Relaxed structures: HfTi2VO8

In HfTi2VO8, every Hf atom was replaced by Ge, Zr, Nb or Mo. Each began in the structure of HfTi2VO8, and the atoms and the lattice relaxed within its symmetry.

HfTi2VO8 (Cmm2), spin-polarized, relaxed in PBE (VASP):
{"group": "Cmm2", "cell": {"a": 6.554, "b": 6.645, "c": 6.083}, "sites": [["Hf", "2a", 0, 0, 0.7545], ["O", "4d", 0.198, 0, 0.4903], ["O", "4d", 0.2061, 0, 0.0148], ["O", "4e", 0, 0.3027, 0.2507], ["O", "4e", 0, 0.3137, 0.7534], ["Ti", "2a", 0, 0, 0.2553], ["Ti", "2b", 0, 0.5, 0.4783], ["V", "2b", 0, 0.5, 0.9937]]}

NbTi2VO8 (Cmm2), spin-polarized, relaxed in PBE (VASP):
{"group": "Cmm2", "cell": {"a": 6.594, "b": 6.635, "c": 5.989}, "sites": [["Nb", "2a", 0, 0, 0.2493], ["O", "4d", 0.1953, 0.5, 0.2489], ["O", "4d", 0.1972, 0.5, 0.7478], ["O", "4e", 0, 0.1965, 0.5007], ["O", "4e", 0, 0.1965, 0.9974], ["Ti", "2a", 0, 0, 0.7524], ["Ti", "2b", 0, 0.5, 0.5109], ["V", "2b", 0, 0.5, 0.9977]]}

GeTi2VO8 (Cmm2), held on the lattice of HfTi2VO8, spin-polarized, relaxed in PBE (VASP):
{"group": "Cmm2", "cell": {"a": 6.554, "b": 6.645, "c": 6.083}, "sites": [["Ge", "2a", 0, 0, 0.7496], ["O", "4d", 0.1911, 0, 0.5019], ["O", "4d", 0.1975, 0, 0.9921], ["O", "4e", 0, 0.3, 0.7466], ["O", "4e", 0, 0.3082, 0.2423], ["Ti", "2a", 0, 0, 0.2511], ["Ti", "2b", 0, 0.5, 0.5215], ["V", "2b", 0, 0.5, 0.0119]]}
